Relaxed structures: Zr5Pb3

The amount of Hf in Zr5Pb3 was varied, by putting it in place of one Zr atom (8-fold site) in cells of 32 and 16 atoms. In each cell the atoms and the lattice relaxed.

Hf substituting for Zr (8-fold site) in Zr5Pb3 (P63/mcm), 5% Hf, relaxed in r2SCAN (VASP):
{"group": "P312", "cell": {"a": 8.62, "c": 11.733}, "sites": [["Hf", "1c", "1/3", "2/3", 0], ["Pb", "6l", 0, 0.3904, 0.6249], ["Pb", "6l", 0.0006, 0.3911, 0.1244], ["Zr", "1d", "1/3", "2/3", 0.5], ["Zr", "1e", "2/3", "1/3", 0], ["Zr", "1f", "2/3", "1/3", 0.5], ["Zr", "2h", "1/3", "2/3", 0.2496], ["Zr", "2i", "2/3", "1/3", 0.2498], ["Zr", "6l", 0, 0.2475, 0.3744], ["Zr", "6l", 0.2472, 0.0002, 0.8749]]}

Hf substituting for Zr (8-fold site) in Zr5Pb3 (P63/mcm), 5% Hf, relaxed in PBEsol (Quantum ESPRESSO):
{"group": "P312", "cell": {"a": 8.534, "c": 11.597}, "sites": [["Hf", "1c", "1/3", "2/3", 0], ["Pb", "6l", 0, 0.3913, 0.6249], ["Pb", "6l", 0.0003, 0.3917, 0.1247], ["Zr", "1d", "1/3", "2/3", 0.5], ["Zr", "1e", "2/3", "1/3", 0], ["Zr", "1f", "2/3", "1/3", 0.5], ["Zr", "2h", "1/3", "2/3", 0.2499], ["Zr", "2i", "2/3", "1/3", 0.2499], ["Zr", "6l", 0, 0.2465, 0.3745], ["Zr", "6l", 0.2463, 0.0001, 0.8749]]}

Hf substituting for Zr (8-fold site) in Zr5Pb3 (P63/mcm), 10% Hf, relaxed in r2SCAN (VASP):
{"group": "P312", "cell": {"a": 8.611, "c": 5.864}, "sites": [["Hf", "1d", "1/3", "2/3", 0.5], ["Pb", "6l", 0.0007, 0.3909, 0.7487], ["Zr", "1c", "1/3", "2/3", 0], ["Zr", "1e", "2/3", "1/3", 0], ["Zr", "1f", "2/3", "1/3", 0.5], ["Zr", "6l", 0.2482, 0.0003, 0.2488]]}

Hf substituting for Zr (8-fold site) in Zr5Pb3 (P63/mcm), 10% Hf, relaxed in PBEsol (Quantum ESPRESSO):
{"group": "P312", "cell": {"a": 8.53, "c": 5.792}, "sites": [["Hf", "1d", "1/3", "2/3", 0.5], ["Pb", "6l", 0.0003, 0.3914, 0.7492], ["Zr", "1c", "1/3", "2/3", 0], ["Zr", "1e", "2/3", "1/3", 0], ["Zr", "1f", "2/3", "1/3", 0.5], ["Zr", "6l", 0.2469, 0.0001, 0.2493]]}
